Relaxed structures: GeSi4C4Sn

In GeSi4C4Sn, one Si atom in 12 (site 1 of 4) was replaced by Al, P or In. All runs used one cell of 30 atoms, in which the atoms and the lattice relaxed.

GeSi4C4Sn (Cm), relaxed in r2SCAN:
{"group": "Cm", "cell": {"a": 11.239, "b": 3.227, "c": 8.314, "beta": 120.21}, "sites": [["C", "2a", 0.0095, 0, 0.0131], ["C", "2a", 0.1836, 0, 0.824], ["C", "2a", 0.295, 0.5, 0.1886], ["C", "2a", 0.4109, 0, 0.5784], ["Ge", "2a", 0.1153, 0.5, 0.4182], ["Si", "2a", 0.102, 0.5, 0.6893], ["Si", "2a", 0.1946, 0, 0.0592], ["Si", "2a", 0.3294, 0.5, 0.4398], ["Si", "2a", 0.4723, 0.5, 0.208], ["Sn", "2a", 0.3874, 0, 0.8315]]}

GeSi4C4Sn (Cm), relaxed in PBE:
{"group": "Cm", "cell": {"a": 11.32, "b": 3.235, "c": 8.38, "beta": 120.22}, "sites": [["C", "2a", 0.0096, 0, 0.0135], ["C", "2a", 0.1831, 0, 0.8252], ["C", "2a", 0.2947, 0.5, 0.1883], ["C", "2a", 0.4115, 0, 0.5773], ["Ge", "2a", 0.1164, 0.5, 0.4196], ["Si", "2a", 0.1023, 0.5, 0.6908], ["Si", "2a", 0.1942, 0, 0.0595], ["Si", "2a", 0.3305, 0.5, 0.4393], ["Si", "2a", 0.4711, 0.5, 0.2063], ["Sn", "2a", 0.3865, 0, 0.8301]]}

Al substituting for Si (site 1 of 4) in GeSi4C4Sn (Cm), 1 in 12, relaxed in r2SCAN:
30
Lattice="5.604 -4.8693 -0.0012 5.604 4.8693 -0.0012 -4.077 0 7.2332" pbc="T T T"
Sn 6.163 -3.257 1.19
Sn 6.163 0.011 1.19
Sn 6.183 3.246 1.188
C 2.825 -1.623 1.292
C 8.402 0.003 1.294
C 2.798 1.62 1.295
Si 3.207 -3.264 2.259
Si 3.207 0.018 2.259
Si 3.206 3.246 2.266
C 4.903 -3.329 2.985
C 4.903 0.083 2.985
C 4.926 3.246 3.027
Al 5.181 -1.623 4.038
Si -0.359 -0.005 4.024
Si 5.245 1.628 4.023
Ge 1.957 -3.235 4.234
Ge 1.957 -0.011 4.234
Ge 1.95 3.246 4.21
Si -2.91 -0.02 5.712
Si 2.694 1.643 5.711
Si 2.696 -1.623 5.758
C -1.003 0.006 5.87
C 4.601 1.617 5.869
C 4.559 -1.623 5.964
Si -0.423 -1.623 6.81
Si 5.171 -0.017 6.818
Si -0.433 1.64 6.819
C 7.082 -0.009 7.129
C 1.478 1.632 7.13
C 1.459 -1.623 7.153

Al substituting for Si (site 1 of 4) in GeSi4C4Sn (Cm), 1 in 12, relaxed in PBE:
30
Lattice="5.6384 -4.8952 -0.0018 5.6384 4.8952 -0.0018 -4.1029 0 7.2811" pbc="T T T"
Sn 6.202 -3.275 1.2
Sn 6.202 0.012 1.2
Sn 6.224 3.263 1.2
C 2.849 -1.632 1.296
C 8.46 0.003 1.297
C 2.822 1.629 1.298
Si 3.228 -3.281 2.266
Si 3.228 0.018 2.266
Si 3.227 3.263 2.273
C 4.928 -3.347 3.009
C 4.928 0.084 3.009
C 4.949 3.263 3.051
Al 5.196 -1.632 4.066
Si -0.372 -0.006 4.053
Si 5.267 1.638 4.052
Ge 1.953 3.263 4.233
Ge 1.966 -3.252 4.259
Ge 1.966 -0.011 4.259
Si 2.716 -1.632 5.802
Si -2.923 -0.022 5.755
Si 2.716 1.654 5.753
C -1.007 0.006 5.911
C 4.632 1.626 5.909
C 4.589 -1.632 6.006
Si -0.423 -1.632 6.852
Si 5.206 -0.017 6.86
Si -0.432 1.648 6.862
C 1.467 -1.632 7.2
C 7.125 -0.009 7.174
C 1.487 1.641 7.175

P substituting for Si (site 1 of 4) in GeSi4C4Sn (Cm), 1 in 12, relaxed in r2SCAN:
30
Lattice="5.6602 -4.79 -0.0786 5.6602 4.79 -0.0786 -4.2178 0 7.2337" pbc="T T T"
C 8.554 0 1.117
Sn 6.23 3.193 1.146
Sn 6.255 -3.178 1.163
C 2.851 -1.597 1.201
Sn 6.255 -0.015 1.163
C 2.894 1.597 1.195
Si 3.179 -3.181 2.173
Si 3.179 -0.013 2.173
Si 3.214 3.193 2.15
C 4.839 -3.134 3.021
C 4.839 -0.059 3.021
C 4.865 3.193 2.976
P 5.212 -1.597 3.965
Si 5.213 1.592 3.976
Ge 1.875 -3.206 4.113
Si -0.447 0.005 4.054
Ge 1.875 0.013 4.113
Ge 1.901 3.193 4.103
Si 2.615 -1.597 5.64
C 4.576 -1.597 5.71
Si -3.033 0.015 5.741
Si 2.628 1.581 5.662
C -1.112 -0.006 5.837
C 4.548 1.603 5.758
Si 5.18 0.018 6.672
Si -0.499 -1.597 6.758
Si -0.48 1.579 6.751
C 1.392 -1.597 7.043
C 7.056 0.009 6.975
C 1.396 1.587 7.053

P substituting for Si (site 1 of 4) in GeSi4C4Sn (Cm), 1 in 12, relaxed in PBE:
30
Lattice="5.6981 -4.8111 -0.0819 5.6981 4.8111 -0.0819 -4.2495 0 7.2861" pbc="T T T"
C 8.617 0 1.113
Sn 6.297 -3.197 1.175
C 2.879 -1.604 1.2
Sn 6.297 -0.011 1.175
C 2.919 1.604 1.195
Sn 6.274 3.207 1.159
Si 3.202 -3.195 2.177
Si 3.202 -0.013 2.177
Si 3.239 3.207 2.15
C 4.86 -3.148 3.048
C 4.86 -0.06 3.048
C 4.883 3.207 3.004
P 5.236 -1.604 3.994
Si 5.233 1.598 4.004
Ge 1.88 -3.219 4.133
Si -0.465 0.006 4.086
Ge 1.88 0.012 4.133
Ge 1.913 3.207 4.124
Si 2.637 -1.604 5.688
C 4.605 -1.604 5.748
Si 2.648 1.586 5.709
Si -3.05 0.017 5.79
C 4.578 1.609 5.798
C -1.12 -0.006 5.88
Si 5.215 0.017 6.712
Si -0.5 -1.604 6.803
Si -0.483 1.587 6.794
C 7.1 0.008 7.016
C 1.4 -1.604 7.093
C 1.402 1.596 7.098

In substituting for Si (site 1 of 4) in GeSi4C4Sn (Cm), 1 in 12, relaxed in r2SCAN:
30
Lattice="5.6206 -4.9177 -0.0029 5.6206 4.9177 -0.0029 -4.0911 0 7.2931" pbc="T T T"
Sn 6.172 -3.306 1.164
Sn 6.172 0.028 1.164
Sn 6.207 3.278 1.181
C 2.836 -1.639 1.312
C 8.404 0.01 1.314
C 2.784 1.629 1.317
Si 3.205 -3.31 2.277
Si 3.205 0.032 2.277
Si 3.227 3.278 2.264
C 4.912 -3.482 2.929
C 4.912 0.203 2.929
C 4.954 3.278 3.033
Si -0.354 -0.033 4.043
Si 5.267 1.672 4.04
In 5.232 -1.639 4.081
Ge 1.97 -3.251 4.28
Ge 1.97 -0.028 4.28
Ge 2.084 3.278 4.252
Si 2.676 -1.639 5.837
Si -2.917 -0.003 5.756
Si 2.704 1.642 5.753
C -1.005 0.013 5.921
C 4.615 1.627 5.919
C 4.515 -1.639 6.152
Si -0.439 -1.639 6.874
Si 5.173 -0.012 6.901
Si -0.447 1.651 6.904
C 1.437 -1.639 7.227
C 7.099 -0.021 7.169
C 1.479 1.661 7.172

In substituting for Si (site 1 of 4) in GeSi4C4Sn (Cm), 1 in 12, relaxed in PBE:
30
Lattice="5.6578 -4.9392 -0.0041 5.6578 4.9392 -0.0041 -4.1197 0 7.3448" pbc="T T T"
Sn 6.215 -3.322 1.176
Sn 6.215 0.029 1.176
Sn 6.251 3.293 1.194
C 2.863 -1.646 1.315
C 8.466 0.011 1.315
C 2.808 1.635 1.319
Si 3.227 -3.323 2.284
Si 3.227 0.03 2.284
Si 3.251 3.293 2.268
C 4.939 -3.497 2.953
C 4.939 0.205 2.953
C 4.977 3.293 3.059
In 5.253 -1.646 4.111
Si -0.37 -0.035 4.075
Si 5.287 1.681 4.071
Ge 1.978 -3.263 4.303
Ge 1.978 -0.03 4.303
Ge 2.093 3.293 4.274
Si -2.931 -0.003 5.804
Si 2.726 1.649 5.8
Si 2.697 -1.646 5.886
C -1.011 0.013 5.965
C 4.647 1.633 5.961
C 4.547 -1.646 6.198
Si -0.441 -1.646 6.919
Si 5.21 -0.01 6.946
Si -0.448 1.657 6.95
C 7.145 -0.022 7.215
C 1.487 1.668 7.219
C 1.444 -1.646 7.277
